Relaxed structures: Zr3NbO

In Zr3NbO, one O atom in 8 was replaced by C or S. All runs used one cell of 40 atoms, in which the atoms and the lattice relaxed.

Zr3NbO (Pm-3m), relaxed in r2SCAN:
{"group": "Pm-3m", "cell": {"a": 4.487}, "sites": [["Nb", "1a", 0, 0, 0], ["O", "1b", 0.5, 0.5, 0.5], ["Zr", "3c", 0, 0.5, 0.5]]}

Zr3NbO (Pm-3m), relaxed in PBEsol:
{"group": "Pm-3m", "cell": {"a": 4.438}, "sites": [["Nb", "1a", 0, 0, 0], ["O", "1b", 0.5, 0.5, 0.5], ["Zr", "3c", 0, 0.5, 0.5]]}

Zr3NbO (Pm-3m), relaxed in r2SCAN+SOC:
{"group": "Pm-3m", "cell": {"a": 4.486}, "sites": [["Nb", "1a", 0, 0, 0], ["O", "1b", 0.5, 0.5, 0.5], ["Zr", "3c", 0, 0.5, 0.5]]}

C substituting for O in Zr3NbO (Pm-3m), 1 in 8, relaxed in r2SCAN:
{"group": "Pm-3m", "cell": {"a": 8.989}, "sites": [["C", "1a", 0, 0, 0], ["Nb", "8g", 0.2532, 0.2532, 0.2532], ["O", "1b", 0.5, 0.5, 0.5], ["O", "3c", 0, 0.5, 0.5], ["O", "3d", 0, 0, 0.5], ["Zr", "6e", 0, 0, 0.2489], ["Zr", "6f", 0.2503, 0.5, 0.5], ["Zr", "12h", 0, 0.2498, 0.5]]}

C substituting for O in Zr3NbO (Pm-3m), 1 in 8, relaxed in PBEsol:
{"group": "Pm-3m", "cell": {"a": 8.894}, "sites": [["C", "1a", 0, 0, 0], ["Nb", "8g", 0.253, 0.253, 0.253], ["O", "1b", 0.5, 0.5, 0.5], ["O", "3c", 0, 0.5, 0.5], ["O", "3d", 0, 0, 0.5], ["Zr", "6e", 0, 0, 0.2491], ["Zr", "6f", 0.2502, 0.5, 0.5], ["Zr", "12h", 0, 0.2498, 0.5]]}

C substituting for O in Zr3NbO (Pm-3m), 1 in 8, relaxed in r2SCAN+SOC:
{"group": "Pm-3m", "cell": {"a": 8.987}, "sites": [["C", "1a", 0, 0, 0], ["Nb", "8g", 0.253, 0.253, 0.253], ["O", "1b", 0.5, 0.5, 0.5], ["O", "3c", 0, 0.5, 0.5], ["O", "3d", 0, 0, 0.5], ["Zr", "6e", 0, 0, 0.2489], ["Zr", "6f", 0.2503, 0.5, 0.5], ["Zr", "12h", 0, 0.2498, 0.5]]}

S substituting for O in Zr3NbO (Pm-3m), 1 in 8, relaxed in r2SCAN:
{"group": "Pm-3m", "cell": {"a": 9.055}, "sites": [["Nb", "8g", 0.2528, 0.2528, 0.2528], ["O", "1b", 0.5, 0.5, 0.5], ["O", "3c", 0, 0.5, 0.5], ["O", "3d", 0, 0, 0.5], ["S", "1a", 0, 0, 0], ["Zr", "6e", 0, 0, 0.2632], ["Zr", "6f", 0.2512, 0.5, 0.5], ["Zr", "12h", 0, 0.2521, 0.5]]}

S substituting for O in Zr3NbO (Pm-3m), 1 in 8, relaxed in PBEsol:
{"group": "Pm-3m", "cell": {"a": 8.958}, "sites": [["Nb", "8g", 0.2525, 0.2525, 0.2525], ["O", "1b", 0.5, 0.5, 0.5], ["O", "3c", 0, 0.5, 0.5], ["O", "3d", 0, 0, 0.5], ["S", "1a", 0, 0, 0], ["Zr", "6e", 0, 0, 0.2632], ["Zr", "6f", 0.2511, 0.5, 0.5], ["Zr", "12h", 0, 0.2521, 0.5]]}

S substituting for O in Zr3NbO (Pm-3m), 1 in 8, relaxed in r2SCAN+SOC:
{"group": "Pm-3m", "cell": {"a": 9.054}, "sites": [["Nb", "8g", 0.2528, 0.2528, 0.2528], ["O", "1b", 0.5, 0.5, 0.5], ["O", "3c", 0, 0.5, 0.5], ["O", "3d", 0, 0, 0.5], ["S", "1a", 0, 0, 0], ["Zr", "6e", 0, 0, 0.2632], ["Zr", "6f", 0.2512, 0.5, 0.5], ["Zr", "12h", 0, 0.2521, 0.5]]}
